Relaxed structures: Cu2SiSe3

In Cu2SiSe3, every Se atom was replaced by S or Te. Each began in the structure of Cu2SiSe3, and the atoms and the lattice relaxed within its symmetry.

Cu2SiSe3 (Cc), relaxed in HSE06 (VASP):
{"group": "Cc", "cell": {"a": 6.705, "b": 11.839, "c": 6.672, "beta": 107.89}, "sites": [["Cu", "4a", 0.2571, 0.2549, 0.5], ["Cu", "4a", 0.2692, 0.0885, 0.0022], ["Se", "4a", 0.3756, 0.4238, 0.353], ["Se", "4a", 0.3778, 0.2619, 0.8783], ["Se", "4a", 0.3874, 0.0842, 0.3832], ["Si", "4a", 0.2386, 0.4165, 0.9778]]}

Cu2SiSe3 (Cc), relaxed in PBEsol (Quantum ESPRESSO):
{"group": "Cc", "cell": {"a": 6.629, "b": 11.624, "c": 6.652, "beta": 108.72}, "sites": [["Cu", "4a", 0.233, 0.0858, 0.9973], ["Cu", "4a", 0.243, 0.2561, 0.5004], ["Se", "4a", 0.1181, 0.4204, 0.6396], ["Se", "4a", 0.1205, 0.2556, 0.1258], ["Se", "4a", 0.1206, 0.0856, 0.6212], ["Si", "4a", 0.2594, 0.4146, 0.0212]]}

Cu2SiTe3 (Cc), relaxed in HSE06 (VASP):
{"group": "Cc", "cell": {"a": 7.246, "b": 12.681, "c": 7.234, "beta": 108.59}, "sites": [["Cu", "4a", 0.2533, 0.2537, 0.4977], ["Cu", "4a", 0.2685, 0.0863, 0.003], ["Si", "4a", 0.2426, 0.4161, 0.981], ["Te", "4a", 0.3791, 0.2556, 0.8716], ["Te", "4a", 0.3794, 0.0846, 0.3789], ["Te", "4a", 0.3827, 0.4186, 0.3624]]}

Cu2SiS3 (Cc), held on the lattice of Cu2SiSe3, relaxed in HSE06 (VASP):
{"group": "Cc", "cell": {"a": 6.709, "b": 11.846, "c": 6.677, "beta": 107.9}, "sites": [["Cu", "4a", 0.2348, 0.2048, 0.5482], ["Cu", "4a", 0.3301, 0.0965, 0.012], ["S", "4a", 0.35, 0.4393, 0.3086], ["S", "4a", 0.3721, 0.2731, 0.8884], ["S", "4a", 0.3928, 0.0773, 0.3751], ["Si", "4a", 0.2257, 0.4232, 0.9622]]}

Cu2SiS3 (Cc), held on the lattice of Cu2SiSe3, relaxed in PBEsol (Quantum ESPRESSO):
{"group": "Cc", "cell": {"a": 6.629, "b": 11.624, "c": 6.652, "beta": 108.72}, "sites": [["Cu", "4a", 0.1915, 0.09, 0.9949], ["Cu", "4a", 0.2636, 0.2056, 0.4538], ["S", "4a", 0.1128, 0.0799, 0.6283], ["S", "4a", 0.1227, 0.2649, 0.1124], ["S", "4a", 0.1359, 0.4358, 0.6808], ["Si", "4a", 0.268, 0.4208, 0.0353]]}

Cu2SiS3 (Cc), held on the lattice of Cu2SiSe3, relaxed in r2SCAN (VASP):
{"group": "Cc", "cell": {"a": 6.677, "b": 11.732, "c": 6.679, "beta": 108.44}, "sites": [["Cu", "4a", 0.1762, 0.0934, 0.9919], ["Cu", "4a", 0.2646, 0.2045, 0.4517], ["S", "4a", 0.1107, 0.079, 0.6273], ["S", "4a", 0.1253, 0.2692, 0.1123], ["S", "4a", 0.1457, 0.4372, 0.6861], ["Si", "4a", 0.272, 0.4219, 0.0362]]}
